Crystal record: MoHfCN (I-4m2)

MoHfCN was derived from TiHfCN (I-4m2; itself made from HfN by substitution) by replacing Ti by Mo.

Structure relaxed by r2SCAN in the program VASP. Relaxed separately: PBEsol (VASP) and the machine-learned potential SevenNet-0.

Computing times, on virtual CPUs of a shared Intel Xeon server
Method | k-points | One run
r2SCAN (VASP) | 11×11×11 | not given
r2SCAN (GPAW) | 11×11×11 | 8.3 min on 8 CPUs
PBEsol (VASP) | 11×11×11 | not given
MS2 (VASP) | 11×11×11 | not given
SevenNet-0 | n/a | under 1 s on 1 CPU
One run is the wall time to compute the 8-atom cell from scratch, at fixed geometry with those k-points, plus any analysis of its bands, orbitals and charges, which differs between methods.

A machine-learned potential finds that this structure, once disturbed, distorts and gains at least 12 meV per atom. The formation energy's elemental references include diamond-cubic C. The density of states is a broadened average over interpolated bands, and can be 20% or more from the value at the Fermi level itself.

{"space_group": "I-4m2 (No. 119)", "abc_angstrom": [4.464, 4.464, 9], "angles": [90, 90, 90], "sites": [["C", "2b", 0, 0, 0.5], ["C", "2c", 0, 0.5, 0.25], ["N", "2a", 0, 0, 0], ["N", "2d", 0.5, 0, 0.25], ["Mo", "4f", 0, 0.5, 0.0243], ["Hf", "4e", 0, 0, 0.2486]]}

At 0 K, SevenNet-0 finds it unstable, with imaginary vibration in a supercell of 64 atoms (down to 32i cm⁻¹).

Property | Method and value
Formation energy (eV/atom) | r2SCAN gives −0.867, PBEsol gives −0.838, SevenNet-0 gives −0.784
Volume per atom (Å³) | r2SCAN gives 11.21, PBEsol gives 10.93, SevenNet-0 gives 11.31
Bulk modulus (GPa) | SevenNet-0 gives 259
Density of states at E_F (states/eV per atom) | r2SCAN gives 0.45, PBEsol gives 0.56

It has no band gap in r2SCAN, and the states at the Fermi level are mainly Mo d.